Relaxed structures: Fe3GaSi2

One point defect at a time was put into Fe3GaSi2: Ga-on-Si antisite; C interstitial. The perfect cell has 36 atoms. Its lattice was held, and the atoms relaxed.

A neutral Ga-on-Si antisite in Fe3GaSi2 (P6/mmm), 36-atom cell, spin-polarized, relaxed in r2SCAN:
{"group": "R32", "cell": {"a": 8.484, "c": 23.254}, "sites": [["Fe", "18f", 0.0002, 0.169, 0.5851], ["Fe", "18f", 0.0003, 0.1666, 0.9166], ["Fe", "18f", 0.0005, 0.167, 0.7502], ["Ga", "3b", 0, 0, 0.5], ["Ga", "18f", 0.0002, 0.6674, 0.4168], ["Si", "3a", 0, 0, 0], ["Si", "6c", 0, 0, 0.1667], ["Si", "6c", 0, 0, 0.3328], ["Si", "9d", 0, 0.3315, 0], ["Si", "9e", 0, 0.3339, 0.5]]}

A neutral Ga-on-Si antisite in Fe3GaSi2 (P6/mmm), 36-atom cell, spin-polarized, relaxed in PBEsol:
{"group": "R32", "cell": {"a": 8.471, "c": 22.674}, "sites": [["Fe", "18f", 0.0002, 0.1664, 0.9166], ["Fe", "18f", 0.0003, 0.1686, 0.5853], ["Fe", "18f", 0.0005, 0.1671, 0.7502], ["Ga", "3b", 0, 0, 0.5], ["Ga", "18f", 0.0003, 0.6664, 0.0833], ["Si", "3a", 0, 0, 0], ["Si", "6c", 0, 0, 0.1668], ["Si", "6c", 0, 0, 0.3326], ["Si", "9d", 0, 0.3309, 0], ["Si", "9e", 0, 0.3333, 0.5]]}

A neutral C interstitial in Fe3GaSi2 (P6/mmm), 36-atom cell, spin-polarized, relaxed in r2SCAN:
{"group": "C2/m", "cell": {"a": 14.695, "b": 8.484, "c": 9.169, "beta": 122.29}, "sites": [["C", "2b", 0, 0.5, 0], ["Fe", "4i", 0.0798, 0.5, 0.2391], ["Fe", "4i", 0.0835, 0, 0.7483], ["Fe", "4i", 0.2487, 0.5, 0.7481], ["Fe", "8j", 0.0007, 0.2454, 0.2538], ["Fe", "8j", 0.1667, 0.2498, 0.7504], ["Fe", "8j", 0.1693, 0.2457, 0.2562], ["Ga", "4i", 0.0828, 0.5, 0.7484], ["Ga", "4i", 0.0883, 0, 0.2653], ["Ga", "4i", 0.2484, 0, 0.7456], ["Si", "4g", 0, 0.2856, 0], ["Si", "4h", 0, 0.1693, 0.5], ["Si", "8j", 0.1635, 0.3352, 0.4986], ["Si", "8j", 0.1675, 0.1663, 0.0007]]}

A neutral C interstitial in Fe3GaSi2 (P6/mmm), 36-atom cell, spin-polarized, relaxed in PBEsol:
{"group": "C2/m", "cell": {"a": 14.673, "b": 8.471, "c": 9.002, "beta": 122.91}, "sites": [["C", "2c", 0, 0, 0.5], ["Fe", "4i", 0.076, 0, 0.7281], ["Fe", "4i", 0.0858, 0.5, 0.2496], ["Fe", "4i", 0.2468, 0, 0.2461], ["Fe", "8j", 0.0003, 0.2553, 0.2464], ["Fe", "8j", 0.1667, 0.25, 0.2494], ["Fe", "8j", 0.1705, 0.2555, 0.7572], ["Ga", "4i", 0.0815, 0, 0.2477], ["Ga", "4i", 0.0884, 0.5, 0.7663], ["Ga", "4i", 0.2499, 0, 0.754], ["Si", "4g", 0, 0.3338, 0], ["Si", "4h", 0, 0.2235, 0.5], ["Si", "8j", 0.1626, 0.163, 0.9937], ["Si", "8j", 0.1678, 0.3339, 0.501]]}
